Relaxed structures from a DFT study of O on As's site in GaAs (F-43m)

They can include metastable forms and reference structures, such as a clean host or a free molecule. Learned potentials proposed many of the starting structures, and made any amorphous part.

A periodic cell (As63Ga64O, charge -1), relaxed in r2SCAN:
128
Lattice="-11.336 0 11.336 0 11.336 11.336 -11.336 11.336 0" pbc="T T T"
Ga -11.34 8.514 2.839
Ga -14.15 11.331 2.838
As -4.246 4.252 4.245
As -7.091 7.092 4.244
As -9.908 9.966 4.198
As -12.703 12.764 4.202
Ga -8.513 8.526 5.643
Ga -11.343 11.329 5.649
Ga -14.147 14.161 5.641
Ga -11.34 5.669 5.676
Ga -5.671 5.669 5.663
Ga -17 11.333 5.671
As -7.09 4.252 7.089
As -9.912 7.08 7.086
As -4.252 7.086 7.083
As -12.752 9.916 7.082
As -7.088 9.925 7.075
As -9.923 12.75 7.076
As -15.589 12.76 7.085
As -12.75 15.587 7.076
Ga -11.338 2.831 8.522
Ga -8.516 5.638 8.532
Ga -2.833 5.668 8.502
Ga -11.337 8.493 8.499
Ga -5.67 8.508 8.5
Ga -19.835 11.329 8.521
Ga -14.176 11.332 8.496
Ga -8.507 11.339 8.496
Ga -17.032 14.162 8.526
Ga -11.336 14.166 8.496
As -12.752 7.078 9.921
As -7.086 7.081 9.915
As -15.59 9.916 9.919
As -9.92 9.916 9.916
As -4.246 9.925 9.918
As -12.757 12.751 9.915
As -7.084 12.755 9.915
As -15.594 15.587 9.921
As -9.917 15.588 9.912
As -12.749 18.427 9.922
As -9.913 4.193 9.972
As -18.47 12.76 9.968
Ga -14.15 2.831 11.335
Ga -11.339 5.646 11.335
Ga -16.997 5.67 11.332
Ga -19.833 8.514 11.332
Ga -14.175 8.494 11.335
Ga -8.504 8.496 11.336
Ga -17.023 11.328 11.331
Ga -11.339 11.333 11.333
Ga -5.665 11.339 11.338
Ga -14.176 14.166 11.337
Ga -8.502 14.171 11.333
Ga -17.037 16.976 11.345
Ga -11.334 17.002 11.337
Ga -14.148 19.863 11.342
Ga -22.482 11.501 11.524
Ga -20.024 13.969 11.523
As -15.596 12.749 12.749
As -18.474 15.529 12.744
As -7.082 15.589 12.748
As -15.59 18.418 12.743
As -12.701 21.298 12.741
As -12.701 4.192 12.761
As -15.588 7.081 12.759
As -9.92 7.079 12.752
As -12.755 9.916 12.751
As -7.084 9.916 12.752
As -18.474 9.966 12.764
O -21.249 12.672 12.755
As -4.244 12.749 12.755
As -9.919 12.75 12.752
As -12.758 15.588 12.755
As -9.922 18.426 12.751
Ga -20.028 11.502 13.978
Ga -22.482 13.967 13.978
Ga -14.14 5.639 14.154
Ga -17.029 8.527 14.158
Ga -11.336 8.495 14.169
Ga -14.175 11.338 14.166
Ga -8.501 11.332 14.172
Ga -17.025 14.167 14.171
Ga -11.338 14.17 14.17
Ga -5.665 14.168 14.167
Ga -19.84 16.981 14.171
Ga -14.18 17.005 14.171
Ga -8.507 17.005 14.164
Ga -17.002 19.83 14.17
As -18.486 12.737 15.523
As -21.267 15.527 15.534
As -12.757 7.08 15.585
As -15.597 9.925 15.584
As -9.919 9.915 15.588
As -12.757 12.754 15.588
As -7.084 12.752 15.588
As -15.593 15.579 15.584
As -9.923 15.589 15.588
As -18.425 18.413 15.584
As -12.752 18.418 15.584
As -15.584 21.254 15.584
Ga -14.172 8.507 17.001
Ga -11.335 11.338 17.006
Ga -17.036 11.352 16.972
Ga -19.839 14.168 16.982
Ga -14.178 14.168 17.01
Ga -8.506 14.168 17.007
Ga -22.661 16.977 16.971
Ga -17.006 16.999 17.003
Ga -19.839 19.829 17.008
Ga -14.171 19.833 17.003
As -12.754 9.924 18.426
As -15.587 12.741 18.422
As -9.917 12.749 18.427
As -18.425 15.579 18.415
As -12.752 15.579 18.425
As -21.266 18.418 18.421
As -15.587 18.416 18.42
As -18.423 21.254 18.423
Ga -16.999 14.169 19.831
Ga -19.836 17.006 19.828
Ga -14.17 16.999 19.839
Ga -17.005 19.833 19.837
Ga -14.139 11.35 19.868
Ga -22.664 19.865 19.86
As -12.692 12.736 21.316
As -15.583 15.578 21.257
As -18.424 18.418 21.256
As -21.266 21.298 21.308

A periodic cell (As63Ga64O, charge -2, atomic moments summing to 0.6 μB), relaxed in r2SCAN:
128
Lattice="-11.336 0 11.336 0 11.336 11.336 -11.336 11.336 0" pbc="T T T"
Ga -5.629 5.632 0.006
Ga -11.029 11.197 0.308
Ga -14.109 11.32 2.823
Ga -11.359 8.471 2.889
As -9.903 9.987 4.137
As -12.622 12.783 4.136
As -4.239 4.243 4.245
As -7.092 7.084 4.242
Ga -8.534 8.544 5.604
Ga -11.314 11.314 5.618
Ga -14.113 14.146 5.609
Ga -11.331 5.63 5.708
Ga -5.675 5.663 5.663
Ga -14.158 8.488 5.682
Ga -16.985 11.335 5.689
As -7.096 9.926 7.046
As -7.09 4.243 7.096
As -9.91 7.089 7.079
As -4.256 7.08 7.078
As -12.747 9.935 7.072
As -9.908 12.75 7.052
As -15.581 12.776 7.093
As -12.745 15.574 7.072
Ga -14.155 5.643 8.519
Ga -2.846 5.643 8.49
Ga -8.507 5.659 8.521
Ga -16.991 8.488 8.516
Ga -11.334 8.51 8.489
Ga -5.679 8.519 8.477
Ga -14.176 11.335 8.499
Ga -8.503 11.336 8.481
Ga -11.323 14.152 8.487
Ga -8.483 16.974 8.494
Ga -11.343 19.807 8.491
Ga -11.341 2.771 8.585
Ga -19.851 11.32 8.565
Ga -17.064 14.148 8.561
As -12.759 7.106 9.912
As -7.078 7.092 9.915
As -15.599 9.934 9.926
As -9.912 9.921 9.916
As -4.244 9.907 9.914
As -7.075 12.741 9.913
As -12.753 12.751 9.918
As -15.597 15.574 9.926
As -9.917 15.572 9.915
As -12.76 18.387 9.909
As -9.928 4.239 9.964
As -18.535 12.782 10.05
Ga -14.088 2.773 11.332
Ga -11.348 5.695 11.327
Ga -5.66 5.679 11.341
Ga -19.785 8.473 11.314
Ga -14.184 8.509 11.34
Ga -8.497 8.505 11.34
Ga -11.337 11.332 11.336
Ga -5.651 11.332 11.337
Ga -8.493 14.159 11.332
Ga -11.327 16.997 11.345
Ga -14.182 19.805 11.328
Ga -17.055 11.314 11.36
Ga -14.186 14.152 11.351
Ga -19.949 14.257 11.579
As -12.708 4.24 12.746
As -15.592 7.089 12.762
As -9.911 7.088 12.761
As -12.756 9.921 12.759
As -7.071 9.918 12.757
As -18.536 9.988 12.77
As -15.619 12.749 12.763
As -9.915 12.746 12.756
As -4.218 12.735 12.756
As -18.372 15.639 12.807
As -12.755 15.573 12.754
As -7.076 15.57 12.757
As -15.584 18.407 12.768
As -9.917 18.423 12.753
As -12.769 21.168 12.755
O -20.963 13.547 13.044
Ga -20.512 11.562 13.498
Ga -17.068 8.545 14.137
Ga -22.428 14.257 14.059
Ga -14.152 5.66 14.166
Ga -11.334 8.505 14.176
Ga -14.192 11.335 14.171
Ga -8.495 11.332 14.178
Ga -17.06 14.12 14.238
Ga -11.341 14.159 14.18
Ga -5.651 14.152 14.166
Ga -19.802 17.048 14.208
Ga -14.18 16.973 14.189
Ga -8.509 16.999 14.164
Ga -16.975 19.856 14.186
As -18.611 12.635 15.396
As -12.757 7.092 15.594
As -15.626 9.925 15.576
As -9.913 9.918 15.6
As -12.758 12.74 15.596
As -7.073 12.744 15.597
As -21.2 15.639 15.637
As -15.591 15.551 15.605
As -9.914 15.57 15.595
As -12.759 18.366 15.624
As -18.384 18.454 15.623
As -15.551 21.272 15.601
Ga -17.094 11.393 16.915
Ga -19.77 14.121 16.949
Ga -11.331 5.681 17.013
Ga -14.196 8.52 16.994
Ga -11.336 11.332 17.022
Ga -14.173 14.149 17.037
Ga -8.507 14.151 17.022
Ga -16.988 16.988 17.022
Ga -19.823 19.856 17.034
As -12.757 9.907 18.427
As -15.582 12.706 18.426
As -18.403 15.551 18.417
As -21.238 18.408 18.424
As -15.569 18.404 18.439
As -9.914 12.735 18.453
As -12.732 15.535 18.468
As -18.407 21.271 18.457
Ga -16.972 14.15 19.836
Ga -14.104 11.346 19.904
As -18.384 18.367 21.249
As -21.253 21.17 21.24
As -15.54 15.536 21.276
As -12.587 12.621 21.421

A periodic cell (As63Ga64O, atomic moments summing to 0.5 μB), relaxed in r2SCAN:
128
Lattice="-11.336 0 11.336 0 11.336 11.336 -11.336 11.336 0" pbc="T T T"
Ga -5.667 5.668 0.005
Ga -11.214 11.455 0.266
Ga -8.767 11.455 2.714
Ga -11.214 13.911 2.717
Ga -5.664 2.83 2.833
Ga -8.505 5.673 2.833
As -4.237 4.251 4.239
As -7.083 7.097 4.241
As -9.951 9.931 4.241
As -12.737 12.717 4.239
Ga -2.808 2.839 5.644
Ga -8.498 8.524 5.647
Ga -5.675 0.001 5.677
Ga -8.501 2.837 5.668
Ga -11.336 5.658 5.68
Ga -5.652 5.682 5.65
Ga -11.356 11.314 5.693
As -7.072 4.265 7.065
As -9.917 7.102 7.069
As -4.241 7.096 7.077
As -12.769 9.904 7.106
As -7.084 9.932 7.071
As -15.566 12.756 7.066
As -9.919 12.75 7.078
As -12.738 15.586 7.073
Ga -11.32 2.842 8.52
Ga -5.645 2.856 8.481
Ga -14.169 5.664 8.509
Ga -8.482 5.688 8.483
Ga -2.812 5.684 8.487
Ga -17.008 8.504 8.508
Ga -11.336 8.493 8.513
Ga -5.653 8.523 8.489
Ga -14.179 11.336 8.511
Ga -8.504 11.339 8.499
Ga -19.83 11.352 8.522
Ga -11.333 14.166 8.5
Ga -5.668 14.168 8.504
Ga -8.503 17.004 8.502
As -9.892 4.264 9.905
As -12.752 7.074 9.931
As -7.07 7.106 9.905
As -15.599 9.922 9.931
As -9.918 9.92 9.918
As -4.235 9.932 9.919
As -7.085 12.749 9.922
As -18.405 12.783 9.904
As -12.754 12.754 9.919
As -15.565 15.603 9.906
As -9.922 15.587 9.92
As -12.739 18.436 9.92
Ga -14.159 2.836 11.334
Ga -11.318 5.651 11.328
Ga -5.647 5.69 11.317
Ga -19.832 8.512 11.335
Ga -14.171 8.503 11.335
Ga -8.499 8.504 11.334
Ga -2.81 8.525 11.334
Ga -11.336 11.337 11.336
Ga -5.663 11.338 11.34
Ga -17.024 11.352 11.329
Ga -14.17 14.173 11.335
Ga -8.5 14.173 11.335
Ga -11.334 17.009 11.34
Ga -19.857 14.152 11.357
As -12.665 4.161 12.745
As -9.914 7.082 12.749
As -15.592 12.757 12.748
As -18.405 15.601 12.728
As -15.582 7.086 12.758
As -12.753 9.92 12.752
As -7.084 9.919 12.753
As -18.508 10.004 12.754
As -9.917 12.755 12.752
As -4.242 12.75 12.756
As -12.753 15.588 12.753
As -7.085 15.586 12.758
As -15.568 18.438 12.753
As -9.92 18.429 12.755
As -12.738 21.266 12.789
O -21.565 12.437 13.068
Ga -14.122 5.63 14.158
Ga -17.038 8.546 14.158
Ga -11.328 8.505 14.163
Ga -5.677 8.493 14.171
Ga -14.17 11.344 14.164
Ga -8.5 11.337 14.17
Ga -17.021 14.176 14.155
Ga -11.336 14.171 14.171
Ga -19.829 16.988 14.154
Ga -14.179 16.994 14.172
Ga -11.356 19.814 14.194
Ga -14.19 22.65 14.192
As -18.512 12.756 15.5
As -21.245 15.5 15.505
As -12.744 7.083 15.578
As -15.591 9.93 15.579
As -9.918 9.922 15.588
As -12.753 12.754 15.587
As -7.084 12.754 15.589
As -15.599 15.576 15.586
As -9.918 15.589 15.586
As -18.431 18.41 15.587
As -12.767 18.398 15.603
As -15.606 21.24 15.602
Ga -14.164 8.51 16.999
Ga -8.499 8.504 17.005
Ga -11.329 11.345 17.006
Ga -17.04 11.353 16.96
Ga -19.832 14.172 16.996
Ga -14.17 14.172 17.005
Ga -22.658 16.969 16.958
Ga -17.007 17.002 17.003
Ga -14.179 19.827 17.014
As -12.744 9.93 18.427
As -15.585 12.753 18.421
As -9.913 12.757 18.427
As -18.422 15.586 18.421
As -12.752 15.577 18.435
As -21.255 18.422 18.418
As -15.594 18.414 18.431
As -18.429 21.258 18.434
Ga -14.124 11.353 19.876
Ga -22.656 19.884 19.873
As -12.663 12.758 21.346
As -15.586 15.583 21.26
As -18.422 18.419 21.259
As -21.251 21.34 21.346

A periodic cell (As26Ga27O, charge +1), relaxed in r2SCAN:
54
Lattice="-8.502 0 8.502 0 8.502 8.502 -8.502 8.502 0" pbc="T T T"
Ga -2.834 5.679 2.847
As -4.257 4.251 4.24
As -7.1 7.129 4.198
As -9.883 9.905 4.216
Ga -2.833 2.857 5.666
Ga -11.333 5.673 5.666
Ga -5.649 5.677 5.666
Ga -0.016 5.681 5.671
Ga -8.499 8.499 5.674
Ga -2.829 8.488 5.668
Ga -5.664 11.338 5.675
As -7.089 4.215 7.117
As -9.918 7.086 7.083
As -4.258 7.101 7.095
As -12.784 9.905 7.122
As -7.081 9.921 7.084
As -9.907 12.751 7.093
Ga -8.502 5.67 8.495
Ga -2.829 5.679 8.484
Ga -11.324 8.5 8.503
Ga -5.68 8.511 8.514
Ga -8.494 11.326 8.508
Ga -2.841 11.338 8.496
Ga -5.665 14.154 8.5
Ga -14.287 11.204 8.624
Ga -16.844 8.647 8.656
As -9.887 4.217 9.905
As -12.802 7.131 9.899
As -7.081 7.076 9.919
O -15.584 9.876 9.908
As -9.915 9.919 9.921
As -4.247 9.92 9.916
As -12.779 12.716 9.929
As -7.081 12.748 9.919
As -9.865 15.634 9.937
Ga -14.319 8.646 11.182
Ga -16.889 11.216 11.222
Ga -8.485 8.511 11.323
Ga -2.841 8.498 11.334
Ga -11.325 11.337 11.336
Ga -5.673 11.324 11.329
Ga -14.165 14.168 11.338
Ga -8.502 14.154 11.334
As -9.907 7.101 12.742
As -12.796 9.937 12.706
As -15.575 12.72 12.727
As -7.083 9.92 12.756
As -9.92 12.757 12.755
As -12.749 15.585 12.753
Ga -5.664 8.498 14.162
Ga -8.502 11.34 14.162
As -9.869 9.936 15.634
As -12.746 12.759 15.581
As -15.564 15.631 15.637

A periodic cell (As26Ga27O, charge +1), relaxed in r2SCAN:
54
Lattice="-8.502 0 8.502 0 8.502 8.502 -8.502 8.502 0" pbc="T T T"
Ga -2.868 5.7 2.847
Ga -0.055 2.853 2.883
As -4.274 4.256 4.24
As -7.13 7.115 4.202
As -9.935 9.883 4.258
Ga -5.665 5.702 5.644
Ga -2.843 2.878 5.664
Ga -0.024 5.703 5.696
Ga -8.511 8.483 5.687
Ga -2.846 8.498 5.673
Ga -5.674 11.304 5.671
As -7.122 4.248 7.081
As -9.935 7.066 7.085
As -4.267 7.095 7.094
As -12.75 9.887 7.083
As -7.102 9.91 7.092
As -9.917 12.756 7.097
Ga -5.612 2.878 8.443
Ga -8.509 5.679 8.509
Ga -2.816 5.702 8.489
Ga -11.33 8.483 8.514
Ga -5.684 8.507 8.512
Ga -8.509 11.327 8.512
Ga -2.845 11.308 8.493
Ga -5.667 14.137 8.492
Ga -16.801 8.62 8.726
As -9.932 4.24 9.892
As -12.82 7.121 9.893
As -7.092 7.082 9.923
O -15.606 9.66 9.939
As -9.927 9.911 9.923
As -4.259 9.911 9.925
As -7.095 12.746 9.923
As -12.751 12.75 9.952
As -9.876 15.618 9.957
Ga -14.403 8.621 11.129
Ga -5.682 5.676 11.34
Ga -8.505 8.504 11.335
Ga -2.861 8.482 11.335
Ga -5.684 11.325 11.331
Ga -11.347 11.307 11.35
Ga -8.528 14.132 11.354
As -12.839 9.899 12.68
As -9.926 7.096 12.753
As -7.091 9.912 12.757
As -15.571 12.744 12.764
As -9.938 12.724 12.769
As -12.758 15.567 12.764
Ga -5.679 8.487 14.159
Ga -8.521 11.307 14.177
Ga -11.35 14.145 14.177
As -12.761 12.722 15.582
As -15.565 15.624 15.645
As -9.853 9.896 15.667

A periodic cell (As26Ga27O, charge -1), relaxed in r2SCAN:
54
Lattice="-8.502 0 8.502 0 8.502 8.502 -8.502 8.502 0" pbc="T T T"
Ga -8.187 8.319 0.309
As -7.155 7.135 4.133
As -9.849 9.957 4.15
As -4.284 4.26 4.216
Ga -2.869 2.828 5.63
Ga -0.029 5.642 5.639
Ga -5.703 5.72 5.606
Ga -8.525 8.505 5.624
Ga -8.501 2.753 5.747
As -7.095 4.253 7.102
As -9.939 7.109 7.064
As -4.26 7.08 7.059
As -7.092 9.903 7.06
As -9.943 12.723 7.058
As -12.849 9.957 7.154
Ga -2.86 5.643 8.468
Ga -8.523 5.696 8.477
Ga -11.377 8.507 8.479
Ga -5.675 8.491 8.486
Ga -8.515 11.314 8.483
Ga -2.752 11.253 8.5
Ga -14.279 11.399 8.731
As -12.868 7.137 9.849
As -9.898 4.251 9.904
As -7.081 7.08 9.919
As -9.936 9.904 9.909
As -4.244 9.892 9.915
As -7.099 12.728 9.901
As -9.957 15.489 9.931
As -12.718 12.773 9.978
O -15.287 10.584 10.215
Ga -14.835 8.626 10.67
Ga -16.771 11.398 11.222
Ga -11.395 5.718 11.298
Ga -8.513 8.49 11.327
Ga -5.686 11.31 11.316
Ga -11.307 16.981 11.324
Ga -11.38 11.261 11.389
Ga -8.56 14.086 11.367
Ga -14.139 14.21 11.364
As -12.883 9.785 12.619
As -9.94 7.078 12.74
As -7.085 9.891 12.76
As -9.921 12.653 12.807
As -15.526 12.774 12.784
As -12.712 15.603 12.791
Ga -14.114 11.262 14.121
Ga -11.342 8.553 14.158
Ga -11.321 14.12 14.181
Ga -14.178 16.98 14.196
As -15.569 15.485 15.545
As -12.694 12.652 15.58
As -9.773 9.77 15.73
Ga -14.133 14.084 16.944

A periodic cell (As26Ga27O, atomic moments summing to 0.6 μB), relaxed in r2SCAN:
54
Lattice="-8.502 0 8.502 0 8.502 8.502 -8.502 8.502 0" pbc="T T T"
As -4.241 4.236 4.212
As -7.086 7.111 4.173
As -9.872 9.899 4.188
Ga -2.813 2.836 5.633
Ga -5.646 5.665 5.626
Ga -8.498 8.482 5.638
As -7.067 9.901 7.049
As -7.054 4.2 7.09
As -9.904 7.055 7.052
As -4.238 7.08 7.054
As -12.763 9.905 7.08
As -9.896 12.744 7.057
Ga -8.488 5.638 8.466
Ga -2.812 5.665 8.463
Ga -11.318 8.485 8.455
Ga -5.66 8.488 8.476
Ga -8.485 11.313 8.469
Ga -14.287 11.155 8.61
Ga -16.812 8.638 8.653
As -9.862 4.194 9.896
As -12.782 7.114 9.867
As -7.07 7.059 9.888
O -15.583 9.832 9.901
As -9.908 9.902 9.886
As -4.233 9.899 9.889
As -12.774 12.7 9.879
As -7.07 12.733 9.885
As -9.86 15.615 9.9
Ga -14.329 8.631 11.131
Ga -16.84 11.137 11.155
Ga -11.327 5.664 11.309
Ga -8.48 8.491 11.295
Ga -11.328 11.326 11.302
Ga -5.657 11.312 11.299
Ga -14.152 14.142 11.306
Ga -8.494 14.146 11.305
Ga -11.323 16.983 11.315
As -9.899 7.08 12.719
As -12.789 9.907 12.67
As -7.067 9.899 12.724
As -15.58 12.695 12.677
As -9.901 12.727 12.725
As -12.738 15.561 12.724
Ga -8.489 5.664 14.141
Ga -11.321 8.489 14.136
Ga -14.158 11.328 14.128
Ga -8.479 11.324 14.148
Ga -11.321 14.146 14.136
Ga -14.144 16.985 14.14
As -9.854 9.906 15.606
As -12.734 12.728 15.555
As -15.557 15.615 15.603
Ga -11.313 11.324 16.976
Ga -14.151 14.146 16.964

A periodic cell (As63Ga64O, charge -1), relaxed in r2SCAN:
128
Lattice="-11.336 0 11.336 0 11.336 11.336 -11.336 11.336 0" pbc="T T T"
Ga -5.629 5.628 0.007
Ga -11.063 11.129 0.274
Ga -14.119 11.314 2.824
As -9.926 9.997 4.125
As -12.631 12.779 4.138
As -4.247 4.248 4.242
As -7.104 7.09 4.233
Ga -8.525 8.563 5.598
Ga -11.322 11.324 5.625
Ga -14.121 14.154 5.608
Ga -11.331 5.628 5.708
Ga -5.68 5.671 5.657
Ga -14.157 8.483 5.683
Ga -2.86 8.514 5.652
Ga -16.991 11.326 5.683
As -7.091 9.935 7.05
As -7.095 4.247 7.09
As -9.911 7.1 7.071
As -4.26 7.081 7.077
As -12.749 9.935 7.072
As -15.588 12.771 7.086
As -9.905 12.751 7.052
As -12.747 15.57 7.072
Ga -14.151 5.645 8.521
Ga -2.853 5.637 8.485
Ga -8.508 5.662 8.52
Ga -16.991 8.483 8.516
Ga -11.334 8.514 8.491
Ga -5.685 8.514 8.476
Ga -14.176 11.336 8.497
Ga -8.505 11.336 8.484
Ga -11.324 14.147 8.486
Ga -8.483 16.965 8.492
Ga -11.354 19.786 8.474
Ga -11.329 2.769 8.586
Ga -19.849 11.314 8.555
Ga -2.758 11.33 8.579
Ga -17.066 14.154 8.553
As -12.757 7.108 9.917
As -7.082 7.09 9.919
As -15.601 9.935 9.924
As -9.913 9.92 9.918
As -4.252 9.902 9.914
As -12.755 12.75 9.918
As -7.077 12.74 9.914
As -15.602 15.571 9.927
As -9.92 15.569 9.914
As -12.767 18.378 9.907
As -9.927 4.235 9.977
As -18.537 12.78 10.042
Ga -14.088 2.769 11.343
Ga -11.343 5.699 11.331
Ga -14.184 8.514 11.339
Ga -8.498 8.505 11.342
Ga -11.338 11.331 11.336
Ga -5.655 11.329 11.338
Ga -8.495 14.156 11.331
Ga -17.008 17.001 11.341
Ga -11.331 16.99 11.342
Ga -14.198 19.787 11.32
Ga -17.05 11.325 11.351
Ga -14.188 14.147 11.35
Ga -19.942 14.24 11.592
As -12.696 4.234 12.746
As -18.546 9.998 12.75
As -9.923 18.422 12.75
As -15.602 7.099 12.762
As -9.908 7.09 12.765
As -12.756 9.921 12.76
As -7.072 9.916 12.759
As -9.916 12.745 12.756
As -4.224 12.731 12.76
As -15.622 12.75 12.767
As -18.374 15.624 12.823
As -12.758 15.569 12.753
As -7.08 15.571 12.755
As -15.593 18.392 12.77
As -12.791 21.147 12.757
O -20.973 13.447 13.038
Ga -20.57 11.471 13.44
Ga -17.075 8.562 14.148
Ga -22.419 14.24 14.068
Ga -14.152 5.662 14.165
Ga -11.332 8.505 14.174
Ga -14.189 11.336 14.168
Ga -8.497 11.328 14.176
Ga -11.342 14.155 14.178
Ga -5.657 14.151 14.164
Ga -19.802 17.046 14.207
Ga -14.181 16.964 14.19
Ga -8.516 16.994 14.158
Ga -16.979 19.848 14.184
Ga -11.369 19.793 14.22
Ga -17.054 14.111 14.256
As -18.595 12.623 15.413
As -12.754 7.09 15.591
As -15.623 9.935 15.582
As -9.914 9.915 15.601
As -12.758 12.74 15.596
As -7.076 12.741 15.595
As -15.586 15.549 15.612
As -21.186 15.624 15.635
As -9.918 15.57 15.593
As -18.385 18.448 15.624
As -12.763 18.359 15.625
As -15.554 21.261 15.601
Ga -17.076 11.403 16.933
Ga -11.334 11.33 17.018
Ga -19.753 14.111 16.954
Ga -14.163 14.15 17.042
Ga -8.508 14.15 17.016
Ga -22.669 17 17
Ga -16.986 16.985 17.023
Ga -19.826 19.847 17.03
As -12.758 9.903 18.42
As -15.564 12.709 18.445
As -9.912 12.732 18.45
As -18.397 15.549 18.422
As -21.24 18.392 18.416
As -15.569 18.402 18.44
As -12.727 15.536 18.477
As -18.409 21.26 18.455
Ga -16.967 14.15 19.845
As -18.385 18.36 21.247
As -21.253 21.146 21.217
As -15.532 15.537 21.281
As -12.581 12.625 21.429
Ga -19.789 19.795 22.641

A periodic cell (As26Ga27O, charge +1), relaxed in r2SCAN:
54
Lattice="-8.502 0 8.502 0 8.502 8.502 -8.502 8.502 0" pbc="T T T"
Ga -8.394 8.601 0.275
Ga -5.941 8.6 2.728
Ga -8.397 11.061 2.729
As -4.252 4.255 4.228
As -7.159 7.09 4.242
As -9.914 9.856 4.246
Ga -2.78 2.875 5.616
Ga -5.638 5.725 5.615
Ga -8.54 8.468 5.727
Ga -2.833 8.494 5.669
Ga -5.68 11.324 5.675
As -7.115 4.297 7.029
As -12.708 9.905 7.038
As -9.959 7.051 7.126
As -4.255 7.102 7.092
As -7.099 9.903 7.092
As -9.897 12.756 7.09
Ga -5.389 3.127 8.228
Ga -8.513 5.657 8.532
Ga -2.78 5.723 8.479
Ga -11.35 8.496 8.537
Ga -5.681 8.505 8.517
Ga -8.499 11.322 8.511
Ga -2.842 11.324 8.514
Ga -5.678 14.15 8.514
As -9.864 4.163 9.927
As -12.846 7.14 9.92
As -7.09 7.075 9.924
As -9.922 9.911 9.924
As -4.259 9.904 9.932
As -7.099 12.738 9.933
As -12.698 12.799 9.957
As -9.909 15.595 9.996
O -15.862 9.63 10.199
Ga -11.329 5.674 11.332
Ga -8.5 8.498 11.336
Ga -5.675 11.323 11.336
Ga -5.699 5.659 11.351
Ga -11.341 11.294 11.352
Ga -8.532 14.109 11.369
Ga -11.394 16.972 11.375
As -9.913 7.087 12.749
As -12.839 9.904 12.699
As -15.598 12.667 12.699
As -7.09 9.912 12.756
As -9.951 12.715 12.787
As -12.792 15.554 12.793
Ga -8.498 5.672 14.168
Ga -5.703 8.495 14.186
Ga -8.513 11.296 14.179
Ga -11.363 14.142 14.2
As -12.775 12.727 15.607
As -9.864 9.906 15.676
As -15.589 15.641 15.683

A periodic cell (As26Ga27O, charge +1), relaxed in HSE06:
54
Lattice="-8.502 0 8.502 0 8.502 8.502 -8.502 8.502 0" pbc="T T T"
Ga -2.888 5.721 2.861
Ga -0.3 3.145 3.129
As -7.073 7.138 4.149
As -4.278 4.256 4.25
As -9.968 9.896 4.301
Ga -8.458 8.49 5.65
Ga -2.886 2.876 5.719
Ga -5.675 5.676 5.671
Ga -0.032 5.721 5.719
Ga -2.836 8.499 5.665
Ga -5.653 11.288 5.658
As -9.875 7.053 7.047
As -7.06 4.16 7.134
As -4.251 7.087 7.085
As -12.757 9.864 7.09
As -7.08 9.911 7.086
As -9.921 12.76 7.113
Ga -8.461 5.653 8.482
Ga -2.843 5.677 8.511
Ga -11.283 8.467 8.462
Ga -5.668 8.494 8.501
Ga -8.496 11.325 8.506
Ga -2.825 11.288 8.482
Ga -16.728 8.606 8.612
Ga -14.278 11.059 8.609
O -15.31 9.63 9.641
As -12.764 7.091 9.85
As -9.978 4.301 9.876
As -7.083 7.079 9.915
As -9.918 9.905 9.905
As -4.25 9.912 9.912
As -12.806 12.659 9.899
As -7.073 12.747 9.906
As -9.818 15.641 9.905
Ga -14.28 8.604 11.059
Ga -5.653 5.654 11.295
Ga -8.49 8.51 11.324
Ga -2.817 8.49 11.291
Ga -11.333 11.326 11.325
Ga -5.674 11.322 11.327
Ga -8.496 14.154 11.327
As -9.916 7.104 12.748
As -12.809 9.898 12.658
As -9.898 12.726 12.733
As -12.716 15.554 12.708
As -7.072 9.905 12.755
As -15.55 12.801 12.811
Ga -11.308 14.144 14.139
Ga -14.132 16.967 14.118
Ga -8.494 11.325 14.169
As -9.828 9.892 15.64
As -12.718 12.714 15.55
As -15.524 15.591 15.597
Ga -14.138 14.111 16.968

A periodic cell (As26Ga27O, net moment 1 μB), relaxed in HSE06:
54
Lattice="-8.502 0 8.502 0 8.502 8.502 -8.502 8.502 0" pbc="T T T"
As -4.259 4.25 4.219
As -7.124 7.099 4.217
As -9.905 9.895 4.215
Ga -2.819 2.853 5.63
Ga -5.658 5.691 5.629
Ga -5.689 11.333 5.646
Ga -8.541 8.472 5.676
As -7.082 4.255 7.065
As -9.945 7.055 7.101
As -4.263 7.099 7.077
As -12.755 9.928 7.067
As -7.103 9.905 7.067
As -9.908 12.752 7.072
Ga -8.518 5.632 8.502
Ga -2.814 5.692 8.472
Ga -11.369 8.492 8.495
Ga -5.692 8.5 8.504
Ga -14.198 11.31 8.509
Ga -8.511 11.319 8.497
Ga -2.832 11.329 8.5
Ga -5.681 14.158 8.49
Ga -16.872 8.62 8.73
As -9.876 4.174 9.939
As -12.842 7.134 9.913
As -7.1 7.065 9.913
As -9.943 9.911 9.911
As -4.256 9.906 9.916
As -7.103 12.747 9.917
As -12.755 12.755 9.895
As -9.904 15.605 9.94
O -15.791 9.691 10.118
Ga -14.419 8.623 11.188
Ga -16.868 11.075 11.184
Ga -11.346 5.675 11.316
Ga -8.51 8.5 11.32
Ga -11.374 11.322 11.327
Ga -5.687 11.318 11.325
Ga -14.191 14.136 11.329
Ga -8.537 14.137 11.35
Ga -11.368 16.977 11.352
As -9.925 7.086 12.739
As -12.838 9.898 12.692
As -15.625 12.678 12.688
As -7.1 9.91 12.756
As -9.948 12.717 12.763
As -12.789 15.559 12.759
Ga -8.502 5.673 14.157
Ga -11.345 8.502 14.157
Ga -8.515 11.321 14.188
Ga -11.361 14.148 14.172
Ga -14.184 16.997 14.179
As -12.771 12.727 15.587
As -15.602 15.635 15.65
As -9.877 9.893 15.651
